Relaxed structures: SrLaAuGe

In SrLaAuGe, one Ge atom in 8 was replaced by Al, Si or Sb. All runs used one cell of 32 atoms, in which the atoms and the lattice relaxed.

Al substituting for Ge in SrLaAuGe (F-43m), 1 in 8, relaxed in r2SCAN:
{"group": "F-43m", "cell": {"a": 15.192}, "sites": [["Al", "4a", 0, 0, 0], ["Au", "4c", 0.25, 0.25, 0.25], ["Au", "4d", 0.25, 0.25, 0.75], ["Au", "24f", 0, 0, 0.236], ["Ge", "4b", 0, 0, 0.5], ["Ge", "24g", 0.0001, 0.25, 0.75], ["La", "16e", 0.1236, 0.1236, 0.3764], ["La", "16e", 0.128, 0.128, 0.872], ["Sr", "16e", 0.1236, 0.1236, 0.6236], ["Sr", "16e", 0.1275, 0.1275, 0.1275]]}

Al substituting for Ge in SrLaAuGe (F-43m), 1 in 8, relaxed in PBEsol:
{"group": "F-43m", "cell": {"a": 14.984}, "sites": [["Al", "4a", 0, 0, 0], ["Au", "4c", 0.25, 0.25, 0.25], ["Au", "4d", 0.25, 0.25, 0.75], ["Au", "24f", 0, 0, 0.2371], ["Ge", "4b", 0, 0, 0.5], ["Ge", "24g", 0, 0.25, 0.25], ["La", "16e", 0.1238, 0.1238, 0.3762], ["La", "16e", 0.128, 0.128, 0.872], ["Sr", "16e", 0.1237, 0.1237, 0.6237], ["Sr", "16e", 0.1274, 0.1274, 0.1274]]}

Si substituting for Ge in SrLaAuGe (F-43m), 1 in 8, relaxed in r2SCAN:
{"group": "F-43m", "cell": {"a": 15.163}, "sites": [["Au", "4c", 0.25, 0.25, 0.25], ["Au", "4d", 0.25, 0.25, 0.75], ["Au", "24f", 0, 0, 0.2503], ["Ge", "4b", 0, 0, 0.5], ["Ge", "24g", 0.0001, 0.25, 0.25], ["La", "16e", 0.1245, 0.1245, 0.8756], ["La", "16e", 0.1251, 0.1251, 0.3749], ["Si", "4a", 0, 0, 0], ["Sr", "16e", 0.1248, 0.1248, 0.1248], ["Sr", "16e", 0.1252, 0.1252, 0.6252]]}

Si substituting for Ge in SrLaAuGe (F-43m), 1 in 8, relaxed in PBEsol:
{"group": "F-43m", "cell": {"a": 14.955}, "sites": [["Au", "4c", 0.25, 0.25, 0.25], ["Au", "4d", 0.25, 0.25, 0.75], ["Au", "24f", 0, 0, 0.2505], ["Ge", "4b", 0, 0, 0.5], ["Ge", "24g", 0.0001, 0.25, 0.25], ["La", "16e", 0.1243, 0.1243, 0.8757], ["La", "16e", 0.1251, 0.1251, 0.3749], ["Si", "4a", 0, 0, 0], ["Sr", "16e", 0.1247, 0.1247, 0.1247], ["Sr", "16e", 0.1252, 0.1252, 0.6252]]}

Sb substituting for Ge in SrLaAuGe (F-43m), 1 in 8, relaxed in r2SCAN:
{"group": "F-43m", "cell": {"a": 15.228}, "sites": [["Au", "4c", 0.25, 0.25, 0.25], ["Au", "4d", 0.25, 0.25, 0.75], ["Au", "24f", 0, 0, 0.2522], ["Ge", "4b", 0, 0, 0.5], ["Ge", "24g", 0.0005, 0.25, 0.75], ["La", "16e", 0.125, 0.125, 0.375], ["La", "16e", 0.129, 0.129, 0.871], ["Sb", "4a", 0, 0, 0], ["Sr", "16e", 0.1235, 0.1235, 0.6235], ["Sr", "16e", 0.1266, 0.1266, 0.1266]]}

Sb substituting for Ge in SrLaAuGe (F-43m), 1 in 8, relaxed in PBEsol:
{"group": "F-43m", "cell": {"a": 15.019}, "sites": [["Au", "4c", 0.25, 0.25, 0.25], ["Au", "4d", 0.25, 0.25, 0.75], ["Au", "24f", 0, 0, 0.2518], ["Ge", "4b", 0, 0, 0.5], ["Ge", "24g", 0.0003, 0.25, 0.75], ["La", "16e", 0.1249, 0.1249, 0.3751], ["La", "16e", 0.1286, 0.1286, 0.8714], ["Sb", "4a", 0, 0, 0], ["Sr", "16e", 0.1237, 0.1237, 0.6237], ["Sr", "16e", 0.1266, 0.1266, 0.1266]]}
